Relaxed structures: Zr5Ge3

In Zr5Ge3, one Ge atom in 12 (9-fold site) was replaced by Si, Ga or Sb. All runs used one cell of 32 atoms, in which the atoms and the lattice relaxed.

Zr5Ge3 (Fmmm), relaxed in r2SCAN:
{"group": "Fmmm", "cell": {"a": 10.037, "b": 10.048, "c": 12.542}, "sites": [["Ge", "8f", 0.25, 0.25, 0.25], ["Ge", "8g", 0.1355, 0, 0.5], ["Ge", "8h", 0, 0.1354, 0], ["Zr", "8e", 0.25, 0.25, 0], ["Zr", "16m", 0, 0.1615, 0.3497], ["Zr", "16n", 0.1613, 0, 0.1505]]}

Zr5Ge3 (Fmmm), relaxed in PBEsol:
{"group": "Fmmm", "cell": {"a": 9.953, "b": 9.966, "c": 12.374}, "sites": [["Ge", "8f", 0.25, 0.25, 0.25], ["Ge", "8g", 0.1352, 0, 0.5], ["Ge", "8h", 0, 0.1351, 0], ["Zr", "8e", 0.25, 0.25, 0], ["Zr", "16m", 0, 0.1617, 0.3492], ["Zr", "16n", 0.1616, 0, 0.151]]}

Si substituting for Ge (9-fold site) in Zr5Ge3 (Fmmm), 1 in 12, relaxed in r2SCAN:
{"group": "Amm2", "cell": {"a": 10.028, "b": 12.542, "c": 10.027}, "sites": [["Ge", "2a", 0, 0, 0.1149], ["Ge", "2a", 0, 0, 0.3853], ["Ge", "2b", 0.5, 0, 0.8823], ["Ge", "4c", 0.135, 0, 0.7501], ["Ge", "4c", 0.3649, 0, 0.25], ["Ge", "8f", 0.2501, 0.2496, 0.9997], ["Si", "2b", 0.5, 0, 0.6179], ["Zr", "4c", 0.2502, 0, 0.9999], ["Zr", "4c", 0.2517, 0, 0.5008], ["Zr", "4d", 0, 0.1503, 0.5883], ["Zr", "4d", 0, 0.1503, 0.9118], ["Zr", "4e", 0.5, 0.1482, 0.4152], ["Zr", "4e", 0.5, 0.1497, 0.0879], ["Zr", "8f", 0.1616, 0.1504, 0.25], ["Zr", "8f", 0.3391, 0.1499, 0.7482]]}

Si substituting for Ge (9-fold site) in Zr5Ge3 (Fmmm), 1 in 12, relaxed in PBEsol:
{"group": "Amm2", "cell": {"a": 9.945, "b": 12.373, "c": 9.947}, "sites": [["Ge", "2a", 0, 0, 0.1151], ["Ge", "2a", 0, 0, 0.3851], ["Ge", "2b", 0.5, 0, 0.8824], ["Ge", "4c", 0.1348, 0, 0.7501], ["Ge", "4c", 0.3652, 0, 0.2501], ["Ge", "8f", 0.2501, 0.2496, 0.9997], ["Si", "2b", 0.5, 0, 0.618], ["Zr", "4c", 0.2502, 0, 0.9999], ["Zr", "4c", 0.2515, 0, 0.5008], ["Zr", "4d", 0, 0.1508, 0.588], ["Zr", "4d", 0, 0.1508, 0.912], ["Zr", "4e", 0.5, 0.1488, 0.4152], ["Zr", "4e", 0.5, 0.1502, 0.0876], ["Zr", "8f", 0.1619, 0.1509, 0.25], ["Zr", "8f", 0.3388, 0.1504, 0.7483]]}

Si substituting for Ge (9-fold site) in Zr5Ge3 (Fmmm), 1 in 12, relaxed in HSE06:
{"group": "Amm2", "cell": {"a": 9.997, "b": 12.494, "c": 10.005}, "sites": [["Ge", "2a", 0, 0, 0.1148], ["Ge", "2a", 0, 0, 0.3854], ["Ge", "2b", 0.5, 0, 0.8828], ["Ge", "4c", 0.1351, 0, 0.7501], ["Ge", "4c", 0.3648, 0, 0.25], ["Ge", "8f", 0.2501, 0.2496, 0.9998], ["Si", "2b", 0.5, 0, 0.6172], ["Zr", "4c", 0.2502, 0, 0.9999], ["Zr", "4c", 0.2516, 0, 0.5008], ["Zr", "4d", 0, 0.1503, 0.5887], ["Zr", "4d", 0, 0.1504, 0.9115], ["Zr", "4e", 0.5, 0.1484, 0.4145], ["Zr", "4e", 0.5, 0.1498, 0.0884], ["Zr", "8f", 0.1613, 0.1506, 0.2501], ["Zr", "8f", 0.3396, 0.1501, 0.7482]]}

Ga substituting for Ge (9-fold site) in Zr5Ge3 (Fmmm), 1 in 12, relaxed in r2SCAN:
{"group": "Amm2", "cell": {"a": 10.061, "b": 12.511, "c": 10.061}, "sites": [["Ga", "2b", 0.5, 0, 0.6168], ["Ge", "2a", 0, 0, 0.1137], ["Ge", "2a", 0, 0, 0.3859], ["Ge", "2b", 0.5, 0, 0.882], ["Ge", "4c", 0.136, 0, 0.7497], ["Ge", "4c", 0.3645, 0, 0.2501], ["Ge", "8f", 0.2497, 0.2499, 0.5001], ["Zr", "4c", 0.249, 0, 0.4995], ["Zr", "4c", 0.2502, 0, 0.0003], ["Zr", "4d", 0, 0.1501, 0.9112], ["Zr", "4d", 0, 0.1505, 0.5889], ["Zr", "4e", 0.5, 0.15, 0.4112], ["Zr", "4e", 0.5, 0.1505, 0.0884], ["Zr", "8f", 0.1606, 0.1503, 0.2496], ["Zr", "8f", 0.3375, 0.1516, 0.7511]]}

Ga substituting for Ge (9-fold site) in Zr5Ge3 (Fmmm), 1 in 12, relaxed in PBEsol:
{"group": "Amm2", "cell": {"a": 9.973, "b": 12.347, "c": 9.978}, "sites": [["Ga", "2b", 0.5, 0, 0.6167], ["Ge", "2a", 0, 0, 0.1142], ["Ge", "2a", 0, 0, 0.3855], ["Ge", "2b", 0.5, 0, 0.8821], ["Ge", "4c", 0.1357, 0, 0.7497], ["Ge", "4c", 0.3648, 0, 0.2501], ["Ge", "8f", 0.2497, 0.25, 0.5001], ["Zr", "4c", 0.2491, 0, 0.4995], ["Zr", "4c", 0.2502, 0, 0.0002], ["Zr", "4d", 0, 0.1506, 0.9115], ["Zr", "4d", 0, 0.151, 0.5886], ["Zr", "4e", 0.5, 0.1508, 0.4112], ["Zr", "4e", 0.5, 0.151, 0.0881], ["Zr", "8f", 0.161, 0.1509, 0.2498], ["Zr", "8f", 0.3373, 0.1521, 0.751]]}

Ga substituting for Ge (9-fold site) in Zr5Ge3 (Fmmm), 1 in 12, relaxed in HSE06:
{"group": "Amm2", "cell": {"a": 10.032, "b": 12.469, "c": 10.038}, "sites": [["Ga", "2b", 0.5, 0, 0.6164], ["Ge", "2a", 0, 0, 0.1136], ["Ge", "2a", 0, 0, 0.386], ["Ge", "2b", 0.5, 0, 0.8823], ["Ge", "4c", 0.136, 0, 0.7496], ["Ge", "4c", 0.3644, 0, 0.2501], ["Ge", "8f", 0.2495, 0.2499, 0.5], ["Zr", "4c", 0.2487, 0, 0.4993], ["Zr", "4c", 0.2503, 0, 0.0003], ["Zr", "4d", 0, 0.1501, 0.911], ["Zr", "4d", 0, 0.1505, 0.589], ["Zr", "4e", 0.5, 0.1501, 0.4105], ["Zr", "4e", 0.5, 0.1507, 0.0889], ["Zr", "8f", 0.16, 0.1505, 0.2494], ["Zr", "8f", 0.3378, 0.1517, 0.7517]]}

Sb substituting for Ge (9-fold site) in Zr5Ge3 (Fmmm), 1 in 12, relaxed in r2SCAN:
{"group": "Amm2", "cell": {"a": 10.068, "b": 12.609, "c": 10.091}, "sites": [["Ge", "2a", 0, 0, 0.1138], ["Ge", "2a", 0, 0, 0.384], ["Ge", "2b", 0.5, 0, 0.8923], ["Ge", "4c", 0.1352, 0, 0.7495], ["Ge", "4c", 0.3638, 0, 0.2492], ["Ge", "8f", 0.2488, 0.2493, 0.5009], ["Sb", "2b", 0.5, 0, 0.6127], ["Zr", "4c", 0.2457, 0, 0.4975], ["Zr", "4c", 0.2495, 0, 0.9998], ["Zr", "4d", 0, 0.15, 0.911], ["Zr", "4d", 0, 0.1503, 0.5885], ["Zr", "4e", 0.5, 0.1517, 0.0888], ["Zr", "4e", 0.5, 0.155, 0.4034], ["Zr", "8f", 0.1606, 0.1502, 0.2498], ["Zr", "8f", 0.3357, 0.1523, 0.7547]]}

Sb substituting for Ge (9-fold site) in Zr5Ge3 (Fmmm), 1 in 12, relaxed in PBEsol:
{"group": "Amm2", "cell": {"a": 9.991, "b": 12.423, "c": 10.011}, "sites": [["Ge", "2a", 0, 0, 0.114], ["Ge", "2a", 0, 0, 0.3838], ["Ge", "2b", 0.5, 0, 0.892], ["Ge", "4c", 0.1349, 0, 0.7495], ["Ge", "4c", 0.3641, 0, 0.2492], ["Ge", "8f", 0.2488, 0.2492, 0.5011], ["Sb", "2b", 0.5, 0, 0.6127], ["Zr", "4c", 0.2456, 0, 0.4974], ["Zr", "4c", 0.2495, 0, 0.9998], ["Zr", "4d", 0, 0.1506, 0.9111], ["Zr", "4d", 0, 0.1508, 0.5884], ["Zr", "4e", 0.5, 0.1522, 0.0889], ["Zr", "4e", 0.5, 0.1556, 0.4036], ["Zr", "8f", 0.1609, 0.1507, 0.2498], ["Zr", "8f", 0.3355, 0.1525, 0.7546]]}

Sb substituting for Ge (9-fold site) in Zr5Ge3 (Fmmm), 1 in 12, relaxed in HSE06:
{"group": "Amm2", "cell": {"a": 10.036, "b": 12.572, "c": 10.061}, "sites": [["Ge", "2a", 0, 0, 0.1138], ["Ge", "2a", 0, 0, 0.3842], ["Ge", "2b", 0.5, 0, 0.8923], ["Ge", "4c", 0.1353, 0, 0.7495], ["Ge", "4c", 0.3638, 0, 0.2492], ["Ge", "8f", 0.249, 0.2494, 0.5008], ["Sb", "2b", 0.5, 0, 0.6127], ["Zr", "4c", 0.2459, 0, 0.4977], ["Zr", "4c", 0.2496, 0, 0.9997], ["Zr", "4d", 0, 0.15, 0.9106], ["Zr", "4d", 0, 0.1504, 0.5889], ["Zr", "4e", 0.5, 0.1517, 0.089], ["Zr", "4e", 0.5, 0.1549, 0.4037], ["Zr", "8f", 0.1602, 0.1503, 0.2498], ["Zr", "8f", 0.3364, 0.1524, 0.7544]]}
